Computed properties of Zn2Ga2Al3 (C2/m)

The starting structure is a calculated one from the Alexandria database (agm003305409).

Method
r2SCAN: meta-GGA DFT (our DFT code), gave the structure
PBEsol: plane-wave DFT (our DFT code), relaxed for itself
MACE-MPA-0: machine-learned potential, relaxed for itself

Computing times, on virtual CPUs of a shared AMD EPYC server
Method | k-points | One run
r2SCAN (our DFT code) | 13×6×13 | 2.1 min on 1 CPU
r2SCAN (VASP) | 13×6×13 | not given
PBEsol (our DFT code) | 13×6×13 | 72 s on 1 CPU
r2SCAN-L (VASP) | 13×6×13 | not given
r2SCAN+SOC (our DFT code) | 13×6×13 | 2.1 min on 2 CPUs
HSE06 (our DFT code) | 12×6×12 | 63 s on 8 CPUs
HSE03 (our DFT code) | 12×6×12 | 66 s on 8 CPUs
MACE-MPA-0 | n/a | under 1 s on 1 CPU
One run is the wall time to compute the 7-atom cell from scratch, at fixed geometry with those k-points, plus any analysis of its bands, orbitals and charges, which differs between methods.

The density of states is a broadened average over interpolated bands, and can be 20% or more from the value at the Fermi level itself.

Structure
The crystal is monoclinic, C2/m (No. 12), with a = 12.371 Å, b = 2.888 Å, c = 6.668 Å, β = 110.7°. Its sites are Al 2a (0, 0, 0), 4i (0.7161, 0, 0.148); Zn 4i (0.4241, 0, 0.275); Ga 4i (0.1352, 0, 0.428).

Properties
Property | r2SCAN | PBEsol | MACE-MPA-0
Formation energy (eV/atom) | 0.072 | 0.030 | 0.024
Volume per atom (Å³) | 15.92 | 15.96 | 16.70
Bulk modulus (GPa) | n/a | 73 | 66
Density of states at E_F (states/eV per atom) | 0.35 | 0.37 | n/a
Highest phonon at Γ (cm⁻¹) | n/a | 281 | 226

It has no band gap in r2SCAN. It has none in HSE06 or HSE03 either.

Stability
At 0 K, MACE-MPA-0 finds no imaginary vibration in a supercell of 14 atoms. In r2SCAN it is unstable against its elements.